Relaxed structures: PtCu2

In PtCu2, every Pt atom was replaced by Ni or Ir. Each began in the structure of PtCu2, and the atoms and the lattice relaxed within its symmetry.

PtCu2 (C2/m), relaxed in r2SCAN (our DFT code):
{"group": "C2/m", "cell": {"a": 8.116, "b": 3.792, "c": 5.217, "beta": 105.97}, "sites": [["Cu", "2a", 0, 0, 0], ["Cu", "2c", 0, 0, 0.5], ["Cu", "4i", 0.169, 0.5, 0.335], ["Pt", "4i", 0.161, 0.5, 0.8222]]}

PtCu2 (C2/m), relaxed in PBEsol (our DFT code):
{"group": "C2/m", "cell": {"a": 8.093, "b": 3.768, "c": 5.192, "beta": 106.19}, "sites": [["Cu", "2a", 0, 0, 0], ["Cu", "2c", 0, 0, 0.5], ["Cu", "4i", 0.1691, 0.5, 0.3356], ["Pt", "4i", 0.1612, 0.5, 0.8234]]}

PtCu2 (C2/m), relaxed in LDA (GPAW):
{"group": "C2/m", "cell": {"a": 8.015, "b": 3.739, "c": 5.146, "beta": 106.09}, "sites": [["Cu", "2a", 0, 0, 0], ["Cu", "2c", 0, 0, 0.5], ["Cu", "4i", 0.1693, 0.5, 0.3361], ["Pt", "4i", 0.1611, 0.5, 0.8237]]}

PtCu2 (C2/m), relaxed in vdW-DF3-opt2 (Quantum ESPRESSO):
{"group": "C2/m", "cell": {"a": 8.119, "b": 3.793, "c": 5.219, "beta": 105.95}, "sites": [["Cu", "2a", 0, 0, 0], ["Cu", "2c", 0, 0, 0.5], ["Cu", "4i", 0.1693, 0.5, 0.3357], ["Pt", "4i", 0.1609, 0.5, 0.823]]}

PtCu2 (C2/m), relaxed in r2SCAN+rVV10 (our DFT code):
{"group": "C2/m", "cell": {"a": 8.082, "b": 3.776, "c": 5.195, "beta": 105.97}, "sites": [["Cu", "2a", 0, 0, 0], ["Cu", "2c", 0, 0, 0.5], ["Cu", "4i", 0.1692, 0.5, 0.3353], ["Pt", "4i", 0.1609, 0.5, 0.8224]]}

PtCu2 (C2/m), relaxed in HSE06 (our DFT code):
{"group": "C2/m", "cell": {"a": 8.079, "b": 3.841, "c": 5.241, "beta": 104.53}, "sites": [["Cu", "2a", 0, 0, 0], ["Cu", "2c", 0, 0, 0.5], ["Cu", "4i", 0.1689, 0.5, 0.3353], ["Pt", "4i", 0.1615, 0.5, 0.8244]]}

PtCu2 (C2/m), relaxed in optB88-vdW (SIESTA):
{"group": "C2/m", "cell": {"a": 8.184, "b": 3.848, "c": 5.27, "beta": 105.67}, "sites": [["Cu", "2a", 0, 0, 0], ["Cu", "2c", 0, 0, 0.5], ["Cu", "4i", 0.1696, 0.5, 0.3358], ["Pt", "4i", 0.1609, 0.5, 0.8232]]}

NiCu2 (C2/m), relaxed in r2SCAN (our DFT code):
{"group": "C2/m", "cell": {"a": 7.851, "b": 3.554, "c": 4.986, "beta": 107.79}, "sites": [["Cu", "2a", 0, 0, 0], ["Cu", "2c", 0, 0, 0.5], ["Cu", "4i", 0.1662, 0.5, 0.3325], ["Ni", "4i", 0.1687, 0.5, 0.8365]]}

NiCu2 (C2/m), relaxed in PBEsol (our DFT code):
{"group": "C2/m", "cell": {"a": 7.836, "b": 3.539, "c": 4.974, "beta": 107.88}, "sites": [["Cu", "2a", 0, 0, 0], ["Cu", "2c", 0, 0, 0.5], ["Cu", "4i", 0.1662, 0.5, 0.3325], ["Ni", "4i", 0.1686, 0.5, 0.8364]]}

NiCu2 (C2/m), relaxed in vdW-DF3-opt2 (Quantum ESPRESSO):
{"group": "C2/m", "cell": {"a": 7.869, "b": 3.559, "c": 4.998, "beta": 107.81}, "sites": [["Cu", "2a", 0, 0, 0], ["Cu", "2c", 0, 0, 0.5], ["Cu", "4i", 0.1662, 0.5, 0.3325], ["Ni", "4i", 0.1686, 0.5, 0.8364]]}

NiCu2 (C2/m), relaxed in r2SCAN+rVV10 (our DFT code):
{"group": "C2/m", "cell": {"a": 7.823, "b": 3.539, "c": 4.967, "beta": 107.82}, "sites": [["Cu", "2a", 0, 0, 0], ["Cu", "2c", 0, 0, 0.5], ["Cu", "4i", 0.1662, 0.5, 0.3326], ["Ni", "4i", 0.1686, 0.5, 0.8364]]}

NiCu2 (C2/m), relaxed in HSE06 (our DFT code):
{"group": "C2/m", "cell": {"a": 7.854, "b": 3.602, "c": 5.039, "beta": 106.57}, "sites": [["Cu", "2a", 0, 0, 0], ["Cu", "2c", 0, 0, 0.5], ["Cu", "4i", 0.1664, 0.5, 0.3311], ["Ni", "4i", 0.1681, 0.5, 0.8356]]}

NiCu2 (C2/m), relaxed in optB88-vdW (SIESTA):
{"group": "C2/m", "cell": {"a": 7.939, "b": 3.602, "c": 5.05, "beta": 107.73}, "sites": [["Cu", "2a", 0, 0, 0], ["Cu", "2c", 0, 0, 0.5], ["Cu", "4i", 0.166, 0.5, 0.3329], ["Ni", "4i", 0.1692, 0.5, 0.8371]]}

IrCu2 (C2/m), relaxed in LDA (GPAW):
{"group": "C2/m", "cell": {"a": 8.078, "b": 3.685, "c": 5.114, "beta": 107.38}, "sites": [["Cu", "2a", 0, 0, 0], ["Cu", "2c", 0, 0, 0.5], ["Cu", "4i", 0.1658, 0.5, 0.3405], ["Ir", "4i", 0.1656, 0.5, 0.8349]]}

IrCu2 (C2/m), relaxed in vdW-DF3-opt2 (Quantum ESPRESSO):
{"group": "C2/m", "cell": {"a": 8.177, "b": 3.736, "c": 5.18, "beta": 107.17}, "sites": [["Cu", "2a", 0, 0, 0], ["Cu", "2c", 0, 0, 0.5], ["Cu", "4i", 0.1657, 0.5, 0.3394], ["Ir", "4i", 0.1649, 0.5, 0.8336]]}

IrCu2 (C2/m), relaxed in r2SCAN+rVV10 (our DFT code):
{"group": "C2/m", "cell": {"a": 8.139, "b": 3.717, "c": 5.152, "beta": 107.24}, "sites": [["Cu", "2a", 0, 0, 0], ["Cu", "2c", 0, 0, 0.5], ["Cu", "4i", 0.1655, 0.5, 0.3392], ["Ir", "4i", 0.165, 0.5, 0.8335]]}

IrCu2 (C2/m), relaxed in optB88-vdW (SIESTA):
{"group": "C2/m", "cell": {"a": 8.275, "b": 3.774, "c": 5.236, "beta": 107.47}, "sites": [["Cu", "2a", 0, 0, 0], ["Cu", "2c", 0, 0, 0.5], ["Cu", "4i", 0.1656, 0.5, 0.3415], ["Ir", "4i", 0.1658, 0.5, 0.8362]]}

NiCu2 (C2/m), held on the lattice of PtCu2, relaxed in r2SCAN (our DFT code):
{"group": "C2/m", "cell": {"a": 8.116, "b": 3.792, "c": 5.217, "beta": 105.98}, "sites": [["Cu", "2a", 0, 0, 0], ["Cu", "2c", 0, 0, 0.5], ["Cu", "4i", 0.1658, 0.5, 0.3315], ["Ni", "4i", 0.1705, 0.5, 0.8395]]}

NiCu2 (C2/m), held on the lattice of PtCu2, relaxed in PBEsol (our DFT code):
{"group": "C2/m", "cell": {"a": 8.093, "b": 3.768, "c": 5.192, "beta": 106.19}, "sites": [["Cu", "2a", 0, 0, 0], ["Cu", "2c", 0, 0, 0.5], ["Cu", "4i", 0.1659, 0.5, 0.3317], ["Ni", "4i", 0.1702, 0.5, 0.839]]}

NiCu2 (C2/m), held on the lattice of PtCu2, relaxed in vdW-DF3-opt2 (Quantum ESPRESSO):
{"group": "C2/m", "cell": {"a": 8.119, "b": 3.793, "c": 5.219, "beta": 105.95}, "sites": [["Cu", "2a", 0, 0, 0], ["Cu", "2c", 0, 0, 0.5], ["Cu", "4i", 0.1659, 0.5, 0.3316], ["Ni", "4i", 0.1702, 0.5, 0.8389]]}

NiCu2 (C2/m), held on the lattice of PtCu2, relaxed in r2SCAN+rVV10 (our DFT code):
{"group": "C2/m", "cell": {"a": 8.082, "b": 3.776, "c": 5.195, "beta": 105.97}, "sites": [["Cu", "2a", 0, 0, 0], ["Cu", "2c", 0, 0, 0.5], ["Cu", "4i", 0.1658, 0.5, 0.3317], ["Ni", "4i", 0.1703, 0.5, 0.839]]}

NiCu2 (C2/m), held on the lattice of PtCu2, relaxed in HSE06 (our DFT code):
{"group": "C2/m", "cell": {"a": 8.079, "b": 3.841, "c": 5.241, "beta": 104.53}, "sites": [["Cu", "2a", 0, 0, 0], ["Cu", "2c", 0, 0, 0.5], ["Cu", "4i", 0.1661, 0.5, 0.3288], ["Ni", "4i", 0.1694, 0.5, 0.8371]]}

NiCu2 (C2/m), held on the lattice of PtCu2, relaxed in optB88-vdW (SIESTA):
{"group": "C2/m", "cell": {"a": 8.185, "b": 3.847, "c": 5.271, "beta": 105.68}, "sites": [["Cu", "2a", 0, 0, 0], ["Cu", "2c", 0, 0, 0.5], ["Cu", "4i", 0.1659, 0.5, 0.3319], ["Ni", "4i", 0.1705, 0.5, 0.8396]]}
